Computed properties of InAl4N4Sb (R3m)

InAl4N4Sb was built from InAl4P4Sb (R3m; itself made from AlP by substitution) by replacing P by N.

Our DFT code relaxed the cell in r2SCAN, with our DFT code's soft PAW datasets, plane waves to 500 eV, Gaussian smearing of 0.1 eV. A copy was also relaxed with PBEsol (our DFT code) and the machine-learned potential PET-OMat-S.

Computing times, on virtual CPUs of a shared AMD EPYC server
Method | k-points | One run
r2SCAN (our DFT code) | 10×10×10 | 2.2 min on 1 CPU
PBEsol (our DFT code) | 10×10×10 | 74 s on 1 CPU
LAK (VASP) | 10×10×10 | not given
HSE06 (VASP) | 10×10×10 | not given
PET-OMat-S | n/a | under 1 s on 1 CPU
One run is the wall time to compute the 10-atom cell from scratch, at fixed geometry with those k-points, plus any analysis of its bands, orbitals and charges, which differs between methods. HSE06 (VASP) takes its exact exchange from every second k-point along each axis.

An atom moved by 1.1 Å as the cell relaxed, so its bonds may not be those that it was built with. The cell's proportions changed by 23% as it relaxed. A machine-learned potential finds that this structure, once disturbed, distorts and gains at least 15 meV per atom. The density of states is a broadened average over interpolated bands, and can be 20% or more from the value at the Fermi level itself.

Property | r2SCAN | PBEsol | PET-OMat-S
Formation energy (eV/atom) | −0.863 | −0.772 | −0.756
Volume per atom (Å³) | 14.58 | 14.00 | 14.56
Density of states at E_F (states/eV per atom) | 0.10 | 0.10 | n/a
Highest phonon at Γ (cm⁻¹) | 864 | 828 | 810

It has no band gap in r2SCAN. It has none in HSE06 either.

At 0 K, r2SCAN finds no imaginary vibration at the zone centre, though PET-OMat-S finds it unstable against strain.

The crystal is trigonal (R3m). Its primitive cell in extended XYZ format, in Å:
10
Lattice="-1.5845 2.7444 0 -3.169 0 0 1.5845 -0.9148 16.759" pbc="T T T"
Al 0 0 1.852
Al 0 0 9.365
Al -3.169 1.83 6.861
Al -1.584 0.915 4.352
N 0 0 11.211
N -3.169 1.83 8.738
N -1.584 0.915 6.23
N 0 0 3.743
In -1.584 0.915 12.202
Sb -1.584 0.915 15.051